Computed properties of AgAuAl2O4 (C2/m)

AgAuAl2O4 was derived from AgAlO2 (P63/mmc) by replacing 50% of the Ag by Au in an ordered pattern.

How was it computed?
Structure relaxed by r2SCAN in the program VASP. Also run on that structure: the hybrid HSE06 (VASP). Relaxed separately: PBEsol (VASP).

Computing times, on virtual CPUs of a shared Intel Xeon server
Method | k-points | One run
r2SCAN (VASP) | 8×8×8 | 3 min on 12 CPUs
PBEsol (VASP) | 8×8×8 | 3 min on 6 CPUs
revTPSS (VASP) | 8×8×8 | 23 min on 2 CPUs
HLE17 (VASP) | 8×8×8 | 33 min on 2 CPUs
HSE06 (VASP) | 5×5×5 | 65 min on 16 CPUs
One run is the wall time to compute the 16-atom cell from scratch, at fixed geometry with those k-points, plus any analysis of its bands, orbitals and charges, which differs between methods.

Where are the atoms?
The crystal is monoclinic (C2/m). Its primitive cell in extended XYZ format, in Å:
16
Lattice="-2.8909 0 0 0 5.0007 0.008 -1.4454 -2.5199 -12.2505" pbc="T T T"
O -1.445 -0.839 -11.261
O -2.891 1.63 -11.335
O -2.891 3.32 -0.982
O -1.445 0.851 -0.908
O -2.891 3.332 -5.153
O -1.445 0.812 -5.189
O -1.445 -0.851 -7.089
O -2.891 1.669 -7.053
Al 0 0 0
Al -1.445 2.5 0.004
Al -1.445 2.469 -6.125
Al -2.891 0.012 -6.117
Au -1.445 -0.845 -9.176
Au -2.891 3.326 -3.067
Ag -2.891 1.654 -9.193
Ag -1.445 0.827 -3.049

Al has 6 O at 1.88 to 1.95 Å.

What does the calculation predict?
Property | r2SCAN | HSE06 | PBEsol
Band gap (eV) | 1.31 | 2.09 | 1.02
Formation energy (eV/atom) | −2.201 | n/a | −2.035
Volume per atom (Å³) | 11.07 | n/a | 11.01
Harmonic-mean electron mass (m_e) | 0.645 | n/a | 0.658
Harmonic-mean hole mass (m_e) | 0.50 | n/a | 0.47

In r2SCAN the gap is indirect.

What is known of its stability?
At 0 K, the machine-learned potential SevenNet-l3i5 finds no imaginary vibration in a supercell of 64 atoms. Its r2SCAN energy of mixing from AgAlO2 and AuAlO2 in the P63/mmc structure is −17 meV/atom.